Computed properties of Ta2NbVC3 (Cm)

This crystal was derived from Ta2V2C3 (C2/m) by replacing 50% of the V by Hf in an ordered pattern, then replacing Hf by Nb.

Method
r2SCAN: meta-GGA DFT (VASP), gave the structure
PET-OMat-S: machine-learned potential, relaxed for itself

Computing times, on virtual CPUs of a shared Intel Xeon server
Method | k-points | One run
r2SCAN (VASP) | 12×12×7 | 3.4 min on 8 CPUs
mTASK (VASP) | 12×12×7 | 20 min on 6 CPUs
LAK (VASP) | 12×12×7 | 6.7 min on 6 CPUs
PET-OMat-S | n/a | under 1 s on 1 CPU
One run is the wall time to compute the 7-atom cell from scratch, at fixed geometry with those k-points, plus any analysis of its bands, orbitals and charges, which differs between methods.

The formation energy's elemental references include diamond-cubic C. Optical values are for the mean permittivity over polarisations, from direct transitions, broadened by 0.1 eV or more, and lack excitons, local fields and phonons. They have a k-mesh of their own (18×18×12), which can leave them a few per cent off. Free electrons have Gaussian fillings of 0.2 eV here, and an assumed damping of 0.1 eV. In tests on known metals, the reflectance of orange or red light was typically 5 points off, but up to 30 in coloured ones such as copper and gold. In tests on known crystals, the index and extinction at 193 nm were typically 0.1 off, and at times 0.6. The density of states is a broadened average over interpolated bands, and can be 20% or more from the value at the Fermi level itself.

Structure
{"space_group": "Cm (No. 8)", "abc_angstrom": [10.306, 3.112, 5.325], "angles": [90, 101.71, 90], "sites": [["C", "2a", 0.0034, 0, 0.0149], ["C", "2a", 0.2471, 0, 0.746], ["C", "2a", 0.7438, 0, 0.2477], ["V", "2a", 0.1397, 0, 0.3618], ["Nb", "2a", 0.8673, 0, 0.6285], ["Ta", "2a", 0.376, 0, 0.1244], ["Ta", "2a", 0.6227, 0, 0.8767]]}

Properties
Property | r2SCAN | PET-OMat-S
Formation energy (eV/atom) | −0.705 | −0.615
Volume per atom (Å³) | 11.94 | 12.10
Reflectance at 589 nm (%) | 52.0 | n/a
Refractive index at 589 nm | 3.71 | n/a
Extinction coefficient at 193 nm | 2.18 | n/a
Bulk modulus (GPa) | n/a | 233
Density of states at E_F (states/eV per atom) | 0.43 | n/a

It has no band gap in r2SCAN, and the states at the Fermi level are mainly V d, Ta d and Nb d.

Stability
At 0 K, PET-OMat-S finds no imaginary vibration in a supercell of 56 atoms.